Crystal record: YInSe3 (P3m1)

The starting structure is a calculated one from the Alexandria database (agm003144869).

We optimised the atoms and lattice with plane-wave r2SCAN+D3(BJ) in VASP, keeping the symmetry. We then ran the hybrid HSE06+D3(BJ) (VASP) on the result.

Computing times, on virtual CPUs of a shared Intel Xeon server
Method | k-points | One run
r2SCAN+D3(BJ) (VASP) | 7×7×3 | 1.7 min on 1 CPU
mBEEF (VASP) | 7×7×3 | 1.7 min on 1 CPU
r2SCAN+rVV10 (VASP) | 7×7×3 | 3.3 min on 1 CPU
HSE06+D3(BJ) (VASP) | 4×4×2 | 8.3 min on 1 CPU
PBE0 (VASP) | 4×4×2 | 8.9 min on 1 CPU
One run is the wall time to compute the 5-atom cell from scratch, at fixed geometry with those k-points, plus any analysis of its bands, orbitals and charges, which differs between methods.

A mobility here is the drift mobility that phonons alone allow, with no impurities, defects or alloy disorder; a Hall mobility can be 0.6 to 2 times that. It is from the Boltzmann equation at the r2SCAN+D3(BJ) geometry, with bands fitted to a separate HSE06 run and spin–orbit coupling added. The phonons and couplings are PBEsol's, as the program for them takes no meta-GGA. The phonons are adjusted to match the speeds of sound and zone-centre vibrations of r2SCAN+D3(BJ) (VASP), and PBEsol's permittivity is lowered by a rule tuned to measured ones. In tests with r2SCAN the mobility was 0.7 to 1.2 times the highest measured one for the purest crystals (Si, Ge, GaAs and InP). Across 33 crystals this ratio was typically 1.3, as it was with PBEsol, and between 0.8 and 5 in four cases out of five. A change of under about 10% can be numerical.

The crystal is trigonal (P3m1). Its primitive cell in POSCAR format:
YInSe3
1.0
4.1445 0 0
-2.0723 3.5893 0
0 0 9.6654
Se Y In
3 1 1
Direct
0 0 0.5472
0.3333 0.6667 0.1693
0.6667 0.3333 0.8501
0 0 0.9952
0.3333 0.6667 0.4315

Band gap (eV): r2SCAN+D3(BJ) gives 1.03, HSE06+D3(BJ) gives 1.49
Formation energy (eV/atom): r2SCAN+D3(BJ) gives −1.425
Volume per atom (Å³): r2SCAN+D3(BJ) gives 28.76
Electron mobility at 300 K (mean over directions), in cm²/(V s): r2SCAN+D3(BJ) gives 278

In r2SCAN+D3(BJ) the gap is direct; the valence edge is mainly Se p; the conduction edge is mainly In s and Se p. PBE0 typically makes a semiconductor's gap 0.5 eV too wide. The hybrid PBE0 in the program VASP disagrees on the band gap, giving 2.15 eV. Local-orbital LDA in the program PySCF disagrees on the band gap, giving 0.45 eV.

At 0 K, r2SCAN+D3(BJ) finds no imaginary vibration at the zone centre.